Relaxed structures: K2Cd2STeSe

Biaxial strain was applied to K2Cd2STeSe in the (001) plane. Positive strain is tensile. Indices refer to the conventional cell of the ordered crystal (Cm). The atoms and the rest of the lattice relaxed, so that the only stress is the imposed one.

K2Cd2STeSe (Cm), relaxed in HSE06 (VASP):
{"group": "Cm", "cell": {"a": 14.715, "b": 4.465, "c": 8.142, "beta": 122.47}, "sites": [["Cd", "2a", 0.1906, 0, 0.0865], ["Cd", "2a", 0.3148, 0.5, 0.9406], ["K", "2a", 0.0705, 0.5, 0.31], ["K", "2a", 0.4348, 0, 0.6761], ["S", "2a", 0.4988, 0.5, 0.9956], ["Se", "2a", 0.3058, 0.5, 0.2696], ["Te", "2a", 0.1847, 0, 0.7216]]}

K2Cd2STeSe (Cm), -1.5% biaxial strain in the (001) plane, relaxed in HSE06 (VASP):
{"group": "Cm", "cell": {"a": 14.495, "b": 4.399, "c": 8.19, "beta": 121.8}, "sites": [["Cd", "2a", 0.1868, 0, 0.0627], ["Cd", "2a", 0.3066, 0.5, 0.9104], ["K", "2a", 0.063, 0.5, 0.3221], ["K", "2a", 0.4355, 0, 0.6916], ["S", "2a", 0.0003, 0, 0.004], ["Se", "2a", 0.1892, 0, 0.7282], ["Te", "2a", 0.3184, 0.5, 0.281]]}

K2Cd2STeSe (Cm), -1.5% biaxial strain in the (001) plane, relaxed in PBEsol (VASP):
{"group": "Cm", "cell": {"a": 14.216, "b": 4.341, "c": 8.106, "beta": 121.94}, "sites": [["Cd", "2a", 0.1967, 0, 0.0933], ["Cd", "2a", 0.3114, 0.5, 0.9367], ["K", "2a", 0.06, 0.5, 0.304], ["K", "2a", 0.4376, 0, 0.6782], ["S", "2a", 0.4996, 0.5, 0.9931], ["Se", "2a", 0.317, 0.5, 0.28], ["Te", "2a", 0.1777, 0, 0.7147]]}

K2Cd2STeSe (Cm), -1.5% biaxial strain in the (001) plane, relaxed in r2SCAN (VASP):
{"group": "Cm", "cell": {"a": 14.344, "b": 4.386, "c": 8.146, "beta": 121.53}, "sites": [["Cd", "2a", 0.1879, 0, 0.0643], ["Cd", "2a", 0.3043, 0.5, 0.9066], ["K", "2a", 0.0624, 0.5, 0.3238], ["K", "2a", 0.4405, 0, 0.6935], ["S", "2a", 0.4998, 0.5, 0.005], ["Se", "2a", 0.1853, 0, 0.7224], ["Te", "2a", 0.3198, 0.5, 0.2844]]}

K2Cd2STeSe (Cm), -0.75% biaxial strain in the (001) plane, relaxed in HSE06 (VASP):
{"group": "Cm", "cell": {"a": 14.606, "b": 4.432, "c": 8.166, "beta": 122.13}, "sites": [["Cd", "2a", 0.1919, 0, 0.0881], ["Cd", "2a", 0.3139, 0.5, 0.9389], ["K", "2a", 0.0677, 0.5, 0.3092], ["K", "2a", 0.436, 0, 0.677], ["S", "2a", 0.4992, 0.5, 0.9958], ["Se", "2a", 0.3082, 0.5, 0.2707], ["Te", "2a", 0.183, 0, 0.7202]]}

K2Cd2STeSe (Cm), -0.75% biaxial strain in the (001) plane, relaxed in PBEsol (VASP):
{"group": "Cm", "cell": {"a": 14.324, "b": 4.374, "c": 8.082, "beta": 122.32}, "sites": [["Cd", "2a", 0.1952, 0, 0.0924], ["Cd", "2a", 0.312, 0.5, 0.9379], ["K", "2a", 0.0632, 0.5, 0.3048], ["K", "2a", 0.4373, 0, 0.6774], ["S", "2a", 0.499, 0.5, 0.9926], ["Se", "2a", 0.3144, 0.5, 0.279], ["Te", "2a", 0.1789, 0, 0.7159]]}

K2Cd2STeSe (Cm), -0.75% biaxial strain in the (001) plane, relaxed in r2SCAN (VASP):
{"group": "Cm", "cell": {"a": 14.453, "b": 4.42, "c": 8.122, "beta": 121.9}, "sites": [["Cd", "2a", 0.1943, 0, 0.0921], ["Cd", "2a", 0.3128, 0.5, 0.9373], ["K", "2a", 0.0628, 0.5, 0.3074], ["K", "2a", 0.4371, 0, 0.6753], ["S", "2a", 0.4995, 0.5, 0.9945], ["Se", "2a", 0.3121, 0.5, 0.2767], ["Te", "2a", 0.1814, 0, 0.7167]]}

K2Cd2STeSe (Cm), +0.75% biaxial strain in the (001) plane, relaxed in HSE06 (VASP):
{"group": "Cm", "cell": {"a": 14.827, "b": 4.499, "c": 8.117, "beta": 122.79}, "sites": [["Cd", "2a", 0.1892, 0, 0.0847], ["Cd", "2a", 0.3158, 0.5, 0.9426], ["K", "2a", 0.0732, 0.5, 0.3108], ["K", "2a", 0.4332, 0, 0.6751], ["S", "2a", 0.4985, 0.5, 0.9955], ["Se", "2a", 0.3034, 0.5, 0.2683], ["Te", "2a", 0.1866, 0, 0.723]]}

K2Cd2STeSe (Cm), +0.75% biaxial strain in the (001) plane, relaxed in PBEsol (VASP):
{"group": "Cm", "cell": {"a": 14.541, "b": 4.44, "c": 8.036, "beta": 123.05}, "sites": [["Cd", "2a", 0.1864, 0, 0.059], ["Cd", "2a", 0.3077, 0.5, 0.9103], ["K", "2a", 0.0639, 0.5, 0.3242], ["K", "2a", 0.4308, 0, 0.6935], ["S", "2a", 0.0022, 0, 0.0081], ["Se", "2a", 0.1907, 0, 0.7234], ["Te", "2a", 0.3183, 0.5, 0.2816]]}

K2Cd2STeSe (Cm), +0.75% biaxial strain in the (001) plane, relaxed in r2SCAN (VASP):
{"group": "Cm", "cell": {"a": 14.672, "b": 4.486, "c": 8.077, "beta": 122.62}, "sites": [["Cd", "2a", 0.1914, 0, 0.0889], ["Cd", "2a", 0.3144, 0.5, 0.9405], ["K", "2a", 0.0691, 0.5, 0.3092], ["K", "2a", 0.4354, 0, 0.6737], ["S", "2a", 0.4985, 0.5, 0.9941], ["Se", "2a", 0.307, 0.5, 0.2744], ["Te", "2a", 0.1841, 0, 0.7191]]}

K2Cd2STeSe (Cm), +1.5% biaxial strain in the (001) plane, relaxed in HSE06 (VASP):
{"group": "Cm", "cell": {"a": 14.876, "b": 4.533, "c": 8.094, "beta": 122.71}, "sites": [["Cd", "2a", 0.1879, 0, 0.293], ["Cd", "2a", 0.3169, 0.5, 0.6894], ["K", "2a", 0.0754, 0.5, 0.8393], ["K", "2a", 0.4315, 0, 0.1887], ["S", "2a", 0.4984, 0.5, 0.0012], ["Se", "2a", 0.3011, 0.5, 0.3355], ["Te", "2a", 0.1887, 0, 0.653]]}

K2Cd2STeSe (Cm), +1.5% biaxial strain in the (001) plane, relaxed in PBEsol (VASP):
{"group": "Cm", "cell": {"a": 14.593, "b": 4.473, "c": 8.013, "beta": 123.06}, "sites": [["Cd", "2a", 0.1908, 0, 0.2935], ["Cd", "2a", 0.3145, 0.5, 0.6864], ["K", "2a", 0.0719, 0.5, 0.8364], ["K", "2a", 0.435, 0, 0.195], ["S", "2a", 0.4975, 0.5, 0.0032], ["Se", "2a", 0.3068, 0.5, 0.3384], ["Te", "2a", 0.1834, 0, 0.6471]]}

K2Cd2STeSe (Cm), +1.5% biaxial strain in the (001) plane, relaxed in r2SCAN (VASP):
{"group": "Cm", "cell": {"a": 14.781, "b": 4.52, "c": 8.056, "beta": 122.96}, "sites": [["Cd", "2a", 0.1847, 0, 0.0577], ["Cd", "2a", 0.3099, 0.5, 0.9127], ["K", "2a", 0.0658, 0.5, 0.3271], ["K", "2a", 0.4282, 0, 0.69], ["S", "2a", 0.0018, 0, 0.006], ["Se", "2a", 0.1953, 0, 0.7269], ["Te", "2a", 0.3142, 0.5, 0.2796]]}

K2Cd2STeSe (Cm), +1.5% biaxial strain in the (001) plane, other dimensions held, relaxed in HSE06 (VASP):
{"group": "Cm", "cell": {"a": 14.937, "b": 4.533, "c": 8.179, "beta": 122.87}, "sites": [["Cd", "2a", 0.1834, 0, 0.0559], ["Cd", "2a", 0.312, 0.5, 0.9181], ["K", "2a", 0.068, 0.5, 0.323], ["K", "2a", 0.4245, 0, 0.6893], ["S", "2a", 0.0014, 0, 0.0036], ["Se", "2a", 0.1993, 0, 0.7363], ["Te", "2a", 0.3113, 0.5, 0.2739]]}

K2Cd2STeSe (Cm), +1.5% biaxial strain in the (001) plane, other dimensions held, relaxed in PBEsol (VASP):
{"group": "Cm", "cell": {"a": 14.649, "b": 4.473, "c": 8.093, "beta": 123.07}, "sites": [["Cd", "2a", 0.1856, 0, 0.0576], ["Cd", "2a", 0.3091, 0.5, 0.9131], ["K", "2a", 0.0652, 0.5, 0.3227], ["K", "2a", 0.4283, 0, 0.6932], ["S", "2a", 0.0021, 0, 0.007], ["Se", "2a", 0.1936, 0, 0.728], ["Te", "2a", 0.3161, 0.5, 0.2784]]}

K2Cd2STeSe (Cm), +1.5% biaxial strain in the (001) plane, other dimensions held, relaxed in r2SCAN (VASP):
{"group": "Cm", "cell": {"a": 14.781, "b": 4.52, "c": 8.134, "beta": 122.65}, "sites": [["Cd", "2a", 0.1901, 0, 0.0862], ["Cd", "2a", 0.3151, 0.5, 0.942], ["K", "2a", 0.0717, 0.5, 0.3096], ["K", "2a", 0.4341, 0, 0.675], ["S", "2a", 0.4985, 0.5, 0.9951], ["Se", "2a", 0.3043, 0.5, 0.27], ["Te", "2a", 0.1861, 0, 0.7221]]}
